Relaxed structures: NbW3S4Se4

One point defect at a time was put into NbW3S4Se4: Se vacancy (site 3 of 4); W vacancy (site 2 of 3). The perfect cell has 36 atoms. Its lattice was held, and the atoms relaxed.

A neutral Se vacancy (site 3 of 4) in NbW3S4Se4 (P3m1), 36-atom cell, relaxed in PBE+D3(BJ) (VASP):
{"group": "P31m", "cell": {"a": 5.63, "c": 24.756}, "sites": [["Nb", "1a", 0, 0, 0.381], ["Nb", "2b", "1/3", "2/3", 0.3805], ["S", "1a", 0, 0, 0.1905], ["S", "1a", 0, 0, 0.6898], ["S", "2b", "1/3", "2/3", 0.1905], ["S", "2b", "1/3", "2/3", 0.6889], ["S", "3c", 0, 0.6661, 0.4438], ["S", "3c", 0, 0.6668, 0.8062], ["Se", "1a", 0, 0, 0.0597], ["Se", "2b", "1/3", "2/3", 0.0597], ["Se", "2b", "1/3", "2/3", 0.5591], ["Se", "3c", 0, 0.6666, 0.9369], ["Se", "3c", 0, 0.6671, 0.3094], ["W", "1a", 0, 0, 0.8679], ["W", "2b", "1/3", "2/3", 0.8678], ["W", "3c", 0, 0.6667, 0.1287], ["W", "3c", 0, 0.6751, 0.628]]}

A neutral W vacancy (site 2 of 3) in NbW3S4Se4 (P3m1), 36-atom cell, relaxed in PBE+D3(BJ) (VASP):
{"group": "P31m", "cell": {"a": 5.63, "c": 24.756}, "sites": [["Nb", "3c", 0, 0.3341, 0.3813], ["S", "1a", 0, 0, 0.4441], ["S", "1a", 0, 0, 0.805], ["S", "2b", "1/3", "2/3", 0.444], ["S", "2b", "1/3", "2/3", 0.8048], ["S", "3c", 0, 0.3333, 0.1897], ["S", "3c", 0, 0.3359, 0.689], ["Se", "1a", 0, 0, 0.31], ["Se", "1a", 0, 0, 0.9356], ["Se", "2b", "1/3", "2/3", 0.3096], ["Se", "2b", "1/3", "2/3", 0.9357], ["Se", "3c", 0, 0.3333, 0.059], ["Se", "3c", 0, 0.3409, 0.5608], ["W", "1a", 0, 0, 0.1279], ["W", "2b", "1/3", "2/3", 0.1279], ["W", "2b", "1/3", "2/3", 0.6329], ["W", "3c", 0, 0.3336, 0.8666]]}
